Relaxed structures: PtSSe

A uniaxial stress strained PtSSe along [11-20]. Positive strain is tensile. The atoms and the rest of the lattice relaxed, so that the only stress is the imposed one.

PtSSe (P3m1), -1% uniaxial strain along [11-20], relaxed in r2SCAN+D3(BJ) (VASP):
{"group": "Cm", "cell": {"a": 6.314, "b": 3.599, "c": 20.933, "beta": 90.46}, "sites": [["Pt", "2a", 0.3326, 0, 0.5133], ["Pt", "2a", 0.3335, 0, 0.7464], ["Pt", "2a", 0.3335, 0, 0.9955], ["Pt", "2a", 0.3338, 0, 0.2449], ["S", "2a", 0, 0, 0.1873], ["S", "2a", 0.1664, 0.5, 0.5708], ["S", "2a", 0.1672, 0.5, 0.8031], ["S", "2a", 0.4997, 0.5, 0.6898], ["Se", "2a", 0.167, 0.5, 0.0601], ["Se", "2a", 0.1673, 0.5, 0.3089], ["Se", "2a", 0.4991, 0.5, 0.4493], ["Se", "2a", 0.5, 0.5, 0.9308]]}

PtSSe (P3m1), -1% uniaxial strain along [11-20], relaxed in rev-vdW-DF2 (VASP):
{"group": "Cm", "cell": {"a": 6.394, "b": 3.645, "c": 19.915, "beta": 90.44}, "sites": [["Pt", "2a", 0.3326, 0, 0.5126], ["Pt", "2a", 0.3335, 0, 0.9958], ["Pt", "2a", 0.3335, 0, 0.7474], ["Pt", "2a", 0.3338, 0, 0.2443], ["S", "2a", 0.1664, 0.5, 0.5729], ["S", "2a", 0.1673, 0.5, 0.8067], ["S", "2a", 0.4998, 0.5, 0.688], ["S", "2a", 0.5, 0.5, 0.1838], ["Se", "2a", 0.1669, 0.5, 0.0637], ["Se", "2a", 0.1673, 0.5, 0.3116], ["Se", "2a", 0.4991, 0.5, 0.4454], ["Se", "2a", 0.5, 0.5, 0.9278]]}

PtSSe (P3m1), -0.5% uniaxial strain along [11-20], relaxed in r2SCAN+D3(BJ) (VASP):
{"group": "Cm", "cell": {"a": 6.306, "b": 3.618, "c": 20.848, "beta": 90.23}, "sites": [["Pt", "2a", 0.333, 0, 0.5132], ["Pt", "2a", 0.3334, 0, 0.7464], ["Pt", "2a", 0.3334, 0, 0.9955], ["Pt", "2a", 0.3335, 0, 0.2449], ["S", "2a", 0, 0, 0.1872], ["S", "2a", 0.1665, 0.5, 0.5707], ["S", "2a", 0.1669, 0.5, 0.8032], ["S", "2a", 0.4999, 0.5, 0.6898], ["Se", "2a", 0.1668, 0.5, 0.0602], ["Se", "2a", 0.167, 0.5, 0.309], ["Se", "2a", 0.4996, 0.5, 0.4492], ["Se", "2a", 0.5, 0.5, 0.9308]]}

PtSSe (P3m1), -0.5% uniaxial strain along [11-20], relaxed in rev-vdW-DF2 (VASP):
{"group": "Cm", "cell": {"a": 6.385, "b": 3.663, "c": 19.837, "beta": 90.22}, "sites": [["Pt", "2a", 0.333, 0, 0.5124], ["Pt", "2a", 0.3334, 0, 0.9958], ["Pt", "2a", 0.3334, 0, 0.7474], ["Pt", "2a", 0.3335, 0, 0.2444], ["S", "2a", 0.1665, 0.5, 0.5728], ["S", "2a", 0.1669, 0.5, 0.8068], ["S", "2a", 0.4999, 0.5, 0.688], ["S", "2a", 0.5, 0.5, 0.1839], ["Se", "2a", 0, 0, 0.9278], ["Se", "2a", 0.1668, 0.5, 0.0638], ["Se", "2a", 0.1669, 0.5, 0.3118], ["Se", "2a", 0.4996, 0.5, 0.4451]]}

PtSSe (P3m1), +0.5% uniaxial strain along [11-20], relaxed in r2SCAN+D3(BJ) (VASP):
{"group": "Cm", "cell": {"a": 6.29, "b": 3.654, "c": 20.677, "beta": 90.22}, "sites": [["Pt", "2a", 0.1662, 0.5, 0.513], ["Pt", "2a", 0.1667, 0.5, 0.7465], ["Pt", "2a", 0.1668, 0.5, 0.9955], ["Pt", "2a", 0.167, 0.5, 0.2449], ["S", "2a", 0.0001, 0, 0.1871], ["S", "2a", 0.3331, 0, 0.5707], ["S", "2a", 0.3336, 0, 0.8034], ["S", "2a", 0.4998, 0.5, 0.6898], ["Se", "2a", 0.3335, 0, 0.0604], ["Se", "2a", 0.3338, 0, 0.3091], ["Se", "2a", 0.4995, 0.5, 0.4489], ["Se", "2a", 0.5, 0.5, 0.9307]]}

PtSSe (P3m1), +0.5% uniaxial strain along [11-20], relaxed in rev-vdW-DF2 (VASP):
{"group": "Cm", "cell": {"a": 6.368, "b": 3.7, "c": 19.687, "beta": 90.2}, "sites": [["Pt", "2a", 0.1664, 0.5, 0.5119], ["Pt", "2a", 0.1667, 0.5, 0.7474], ["Pt", "2a", 0.1668, 0.5, 0.9959], ["Pt", "2a", 0.1668, 0.5, 0.2448], ["S", "2a", 0.3332, 0, 0.5724], ["S", "2a", 0.3335, 0, 0.8069], ["S", "2a", 0.4998, 0.5, 0.6879], ["S", "2a", 0.5, 0.5, 0.1841], ["Se", "2a", 0.0001, 0, 0.9278], ["Se", "2a", 0.3335, 0, 0.064], ["Se", "2a", 0.3335, 0, 0.3122], ["Se", "2a", 0.4997, 0.5, 0.4446]]}

PtSSe (P3m1), +1% uniaxial strain along [11-20], relaxed in r2SCAN+D3(BJ) (VASP):
{"group": "Cm", "cell": {"a": 6.283, "b": 3.672, "c": 20.597, "beta": 90.44}, "sites": [["Pt", "2a", 0.166, 0.5, 0.5128], ["Pt", "2a", 0.1667, 0.5, 0.7466], ["Pt", "2a", 0.1668, 0.5, 0.9956], ["Pt", "2a", 0.1672, 0.5, 0.2451], ["S", "2a", 0.0001, 0, 0.1871], ["S", "2a", 0.333, 0, 0.5706], ["S", "2a", 0.3338, 0, 0.8035], ["S", "2a", 0.4996, 0.5, 0.6898], ["Se", "2a", 0.3337, 0, 0.0605], ["Se", "2a", 0.334, 0, 0.3092], ["Se", "2a", 0.4991, 0.5, 0.4487], ["Se", "2a", 0.5, 0.5, 0.9306]]}

PtSSe (P3m1), +1% uniaxial strain along [11-20], relaxed in rev-vdW-DF2 (VASP):
{"group": "Cm", "cell": {"a": 6.359, "b": 3.718, "c": 19.617, "beta": 90.43}, "sites": [["Pt", "2a", 0.166, 0.5, 0.5116], ["Pt", "2a", 0.1668, 0.5, 0.996], ["Pt", "2a", 0.1668, 0.5, 0.7474], ["Pt", "2a", 0.167, 0.5, 0.245], ["S", "2a", 0.3331, 0, 0.5722], ["S", "2a", 0.3339, 0, 0.807], ["S", "2a", 0.4997, 0.5, 0.6878], ["S", "2a", 0.4999, 0.5, 0.1842], ["Se", "2a", 0, 0, 0.9278], ["Se", "2a", 0.3336, 0, 0.0642], ["Se", "2a", 0.3339, 0, 0.3125], ["Se", "2a", 0.4992, 0.5, 0.4443]]}

PtSSe (P3m1), +1% uniaxial strain along [11-20], other dimensions held, relaxed in r2SCAN+D3(BJ) (VASP):
{"group": "Cm", "cell": {"a": 6.297, "b": 3.672, "c": 20.78, "beta": 90.0}, "sites": [["Pt", "2a", 0.1664, 0.5, 0.755], ["Pt", "2a", 0.1666, 0.5, 0.0045], ["Pt", "2a", 0.1666, 0.5, 0.2535], ["Pt", "2a", 0.1671, 0.5, 0.487], ["S", "2a", 0.0004, 0, 0.8124], ["S", "2a", 0.0006, 0, 0.3098], ["S", "2a", 0.3326, 0, 0.1971], ["S", "2a", 0.3331, 0, 0.4298], ["Se", "2a", 0.0009, 0, 0.0688], ["Se", "2a", 0.0015, 0, 0.5506], ["Se", "2a", 0.332, 0, 0.6914], ["Se", "2a", 0.3322, 0, 0.9401]]}

PtSSe (P3m1), +1% uniaxial strain along [11-20], other dimensions held, relaxed in rev-vdW-DF2 (VASP):
{"group": "Cm", "cell": {"a": 6.376, "b": 3.718, "c": 19.756, "beta": 90.0}, "sites": [["Pt", "2a", 0.1664, 0.5, 0.7553], ["Pt", "2a", 0.1666, 0.5, 0.0041], ["Pt", "2a", 0.1667, 0.5, 0.4881], ["Pt", "2a", 0.1669, 0.5, 0.2526], ["S", "2a", 0.0003, 0, 0.8155], ["S", "2a", 0.0008, 0, 0.3117], ["S", "2a", 0.3328, 0, 0.428], ["S", "2a", 0.333, 0, 0.1935], ["Se", "2a", 0.0009, 0, 0.0717], ["Se", "2a", 0.0009, 0, 0.5549], ["Se", "2a", 0.3322, 0, 0.6883], ["Se", "2a", 0.3324, 0, 0.9364]]}
